Relaxed structures: Cu3TaS4

In Cu3TaS4, one S atom in 16 was replaced by Cl or Sb. All runs used one cell of 32 atoms, in which the atoms and the lattice relaxed.

Cu3TaS4 (P-43m), relaxed in PBEsol (Quantum ESPRESSO):
{"group": "P-43m", "cell": {"a": 5.415}, "sites": [["Cu", "3d", 0, 0, 0.5], ["S", "4e", 0.2458, 0.2458, 0.7542], ["Ta", "1a", 0, 0, 0]]}

Cl substituting for S in Cu3TaS4 (P-43m), 1 in 16, spin-polarized, relaxed in PBEsol (Quantum ESPRESSO):
{"group": "R3m", "cell": {"a": 15.353, "c": 9.391}, "sites": [["Cl", "3a", 0, 0, 0.7648], ["Cu", "9b", 0.094, 0.1879, 0.6463], ["Cu", "9b", 0.1654, 0.0827, 0.3354], ["Cu", "18c", 0.0003, 0.2485, 0.0012], ["S", "9b", 0.0003, 0.5002, 0.7488], ["S", "9b", 0.0805, 0.161, 0.414], ["S", "9b", 0.1681, 0.084, 0.0868], ["S", "18c", 0.0042, 0.2536, 0.7518], ["Ta", "3a", 0, 0, 0.5138], ["Ta", "9b", 0.1677, 0.3353, 0.8366]]}

Sb substituting for S in Cu3TaS4 (P-43m), 1 in 16, spin-polarized, relaxed in PBEsol (Quantum ESPRESSO):
{"group": "R3m", "cell": {"a": 15.422, "c": 9.385}, "sites": [["Cu", "9b", 0.0862, 0.1725, 0.1606], ["Cu", "9b", 0.1658, 0.0829, 0.8327], ["Cu", "18c", 0.0011, 0.2494, 0.4999], ["S", "9b", 0.0813, 0.1626, 0.9148], ["S", "9b", 0.1671, 0.3341, 0.5785], ["S", "9b", 0.1689, 0.0844, 0.584], ["S", "18c", 0.0052, 0.2543, 0.2502], ["Sb", "3a", 0, 0, 0.2876], ["Ta", "3a", 0, 0, 0.0005], ["Ta", "9b", 0.1676, 0.3353, 0.333]]}
